Monoclinic KCd2InTe3Se from first principles

This crystal was built from KHg2InSe4 (I222) by replacing Hg by Cd, then replacing 75% of the Se by Te in an ordered pattern.

How was it computed?
The DFT code relaxed the cell in r2SCAN, with the DFT code's soft PAW datasets, plane waves to 500 eV, Gaussian smearing of 0.02 eV. A copy was also relaxed with PBEsol and r2SCAN+D3(BJ)-ATM.

Computing times, on virtual CPUs of a shared Intel Xeon server
Method | k-points | One run
r2SCAN | 5×5×5 | 2.9 min on 2 CPUs
PBEsol | 5×5×5 | 2.3 min on 1 CPU
r2SCAN+D3(BJ)-ATM | 5×5×5 | 2.4 min on 1 CPU
One run is the wall time to compute the 8-atom cell from scratch, at fixed geometry with those k-points, plus any analysis of its bands, orbitals and charges, which differs between methods.

An atom moved by 1.0 Å as the cell relaxed, so its bonds may not be those that it was built with. Spin-orbit coupling is left out of the properties listed below, though the crystal holds Te.

Where are the atoms?
The crystal is monoclinic (Cm). Its primitive cell in fractional coordinates:
a, b, c = 8.256, 7.395, 7.912 Å; α, β, γ = 127.73°, 130.64°, 73.91°
K 0.0789 0.8814 0
Te 0.56 0.6444 0.4549
Te 0.1051 0.1895 0.5451
Te 0.8609 0.3665 0
Se 0.4579 0.8708 0
In 0.5075 0.5059 0
Cd 0.7181 0.274 0.5064
Cd 0.2118 0.7676 0.4936

What does the calculation predict?
Property | r2SCAN | PBEsol | r2SCAN+D3(BJ)-ATM
Band gap (eV) | 1.04 | 0.62 | 1.07
Formation energy (eV/atom) | −0.685 | −0.488 | −0.667
Volume per atom (Å³) | 35.49 | 33.82 | 34.50
Bulk modulus (GPa) | n/a | 20 | n/a
Harmonic-mean electron mass (m_e) | 0.138 | 0.098 | 0.140
Harmonic-mean hole mass (m_e) | 0.36 | 0.25 | 0.36

In r2SCAN the gap is direct; the valence edge is mainly Te p. The hybrid HSE06 in a DFT program has no result, as it relaxes the crystal to another structure. The machine-learned potential MACE-MPA-0 has no result, as it relaxes the crystal to another structure.

What is known of its stability?
At 0 K, r2SCAN finds no imaginary vibration at the zone centre.